Relaxed structures: Ba6RhSb2

One point defect at a time was put into Ba6RhSb2: Rh interstitial; N interstitial; C interstitial. The perfect cell has 27 atoms. Its lattice was held, and the atoms relaxed.

A neutral Rh interstitial in Ba6RhSb2 (P31m), 27-atom cell, relaxed in PBEsol:
28
Lattice="-4.4539 -7.7145 4.8164 8.9079 0 4.8164 -4.4539 7.7145 4.8164" pbc="T T T"
Ba -2.089 -0.094 2.653
Ba -1.699 -3.429 4.783
Rh 8.613 -0.103 4.823
Rh 0.236 1.207 4.8
Ba -1.715 3.245 4.771
Rh 0.274 -1.391 4.873
Ba 3.481 -0.107 4.881
Ba -3.351 -5.909 6.97
Ba -3.35 5.728 6.999
Sb -4.411 -2.599 7.109
Ba -1.962 -0.099 7.084
Sb -4.407 2.413 7.116
Sb 4.471 2.474 7.242
Sb 0.018 -5.36 7.268
Sb 4.481 -2.669 7.254
Sb 0.018 5.15 7.266
Ba 1.09 -2.106 7.541
Ba 1.085 1.886 7.506
Ba -5.041 -0.099 9.537
Ba 2.634 -4.799 9.647
Ba -2.075 -3.622 9.632
Ba 3.655 -0.091 9.632
Ba -2.059 3.413 9.642
Ba 2.634 4.594 9.646
Rh 0.144 -0.077 9.72
Ba 1.062 -1.958 11.968
Ba -2.088 -0.102 11.991
Ba 1.068 1.768 11.98

A neutral N interstitial in Ba6RhSb2 (P31m), 27-atom cell, relaxed in PBEsol:
28
Lattice="-4.4539 -7.7145 4.8164 8.9079 0 4.8164 -4.4539 7.7145 4.8164" pbc="T T T"
Ba 1.023 -1.826 2.691
Ba -2.093 -0.027 2.691
Ba -1.884 -3.263 4.792
N -0.637 -1.103 4.83
Ba 3.772 0.15 4.846
Rh 0.367 0.636 4.812
Ba -1.756 3.342 4.846
Ba 0.979 -1.799 6.999
Ba -2.048 -0.052 6.999
Ba -3.382 -5.857 7.056
Sb 0.048 -5.129 7.175
Sb -4.466 -2.523 7.175
Sb 4.391 -2.523 7.191
Sb -4.38 2.541 7.19
Sb 4.515 2.608 7.291
Sb 0.002 5.214 7.291
Ba 1.123 1.946 7.391
Ba 2.575 -4.514 9.606
Ba -1.972 -3.416 9.605
Ba -5.196 -0.027 9.606
Ba 3.561 0.008 9.621
Ba -1.773 3.088 9.621
Rh 4.406 7.631 9.639
Rh 0.061 0.105 9.679
Ba 2.712 4.697 9.691
Ba 1.043 -1.809 11.989
Ba -2.088 -0.001 11.989
Ba 1.099 1.904 12.022

A neutral C interstitial in Ba6RhSb2 (P31m), 27-atom cell, relaxed in PBEsol:
28
Lattice="-4.4539 -7.7145 4.8164 8.9079 0 4.8164 -4.4539 7.7145 4.8164" pbc="T T T"
Ba 1.079 1.83 2.311
Ba -1.647 -3.123 4.813
C 0.868 -1.557 4.776
Ba 3.482 -0.162 4.813
Ba -1.783 3.035 4.785
Rh -0.061 0.051 4.869
Ba -3.356 5.759 6.891
Ba 6.738 -0.046 7.127
Sb -4.396 -2.612 7.21
Sb -4.495 2.511 7.185
Sb 4.414 2.474 7.21
Sb 0.027 5.121 7.185
Sb -0.032 -5.23 7.258
Sb 4.499 -2.614 7.258
Ba -2.135 -0.008 7.4
Ba 1.027 1.818 7.4
Ba 1.119 -1.993 7.522
Rh 4.37 -7.622 9.534
Ba 2.645 -4.634 9.634
Ba -5.217 -0.009 9.59
Ba -2.158 3.683 9.62
Ba 2.57 4.487 9.59
Ba -1.86 -3.313 9.676
Ba 3.753 -0.072 9.676
Rh 0.186 -0.376 9.784
Ba -2.14 -0.005 11.961
Ba 1.028 1.824 11.961
Ba 1.098 -1.956 12.11
